Relaxed structures: PtTe

Films of PtTe with (11-20) faces were cut to different thicknesses. Each has the bulk's composition, and bare surfaces. The in-plane lattice was held at the bulk's, and all atoms relaxed.

PtTe (R-3m), relaxed in PBEsol (VASP):
{"group": "R-3m", "cell": {"a": 3.962, "c": 19.828}, "sites": [["Pt", "6c", 0, 0, 0.3698], ["Te", "6c", 0, 0, 0.0985]]}

The (11-20) surface of PtTe (R-3m), 4.0 Å film, relaxed in PBEsol (VASP):
8
Lattice="6.9929 0.0235 0 -2.2668 6.4776 0 0 0 14.9839" pbc="T T F"
Te 3.809 1.846 6.419
Te 0.917 4.655 6.419
Pt 5.833 0.532 7.272
Pt -1.107 5.969 7.272
Pt 0.027 2.73 7.712
Pt 4.699 3.771 7.712
Te 2.051 1.416 8.565
Te 2.675 5.085 8.565

The (11-20) surface of PtTe (R-3m), 6.0 Å film, relaxed in PBEsol (VASP):
12
Lattice="6.9929 0.0235 0 -2.2668 6.4776 0 0 0 16.9679" pbc="T T F"
Te 4.261 2.953 6.149
Te 0.465 3.548 6.149
Pt 6.125 1.082 6.626
Pt -1.399 5.419 6.626
Te 1.83 0.528 8.484
Pt 0.076 2.59 8.484
Pt 4.65 3.911 8.484
Te 2.896 5.973 8.484
Pt 6.125 1.082 10.342
Pt -1.399 5.419 10.342
Te 4.261 2.953 10.819
Te 0.465 3.548 10.819

The (11-20) surface of PtTe (R-3m), 7.9 Å film, relaxed in PBEsol (VASP):
16
Lattice="6.9929 0.0235 0 -2.2668 6.4776 0 0 0 18.9518" pbc="T T F"
Te 4.276 2.809 6.396
Te 0.45 3.692 6.396
Pt 6.35 1.252 6.599
Pt -1.624 5.249 6.599
Te 1.778 0.666 8.09
Te 2.948 5.835 8.09
Pt 0.015 2.558 8.764
Pt 4.712 3.943 8.764
Pt 5.845 0.704 10.188
Pt -1.119 5.797 10.188
Te 4.081 2.596 10.862
Te 0.645 3.905 10.862
Pt -0.491 2.011 12.353
Pt 5.217 4.49 12.353
Te 1.584 0.454 12.556
Te 3.143 6.047 12.556
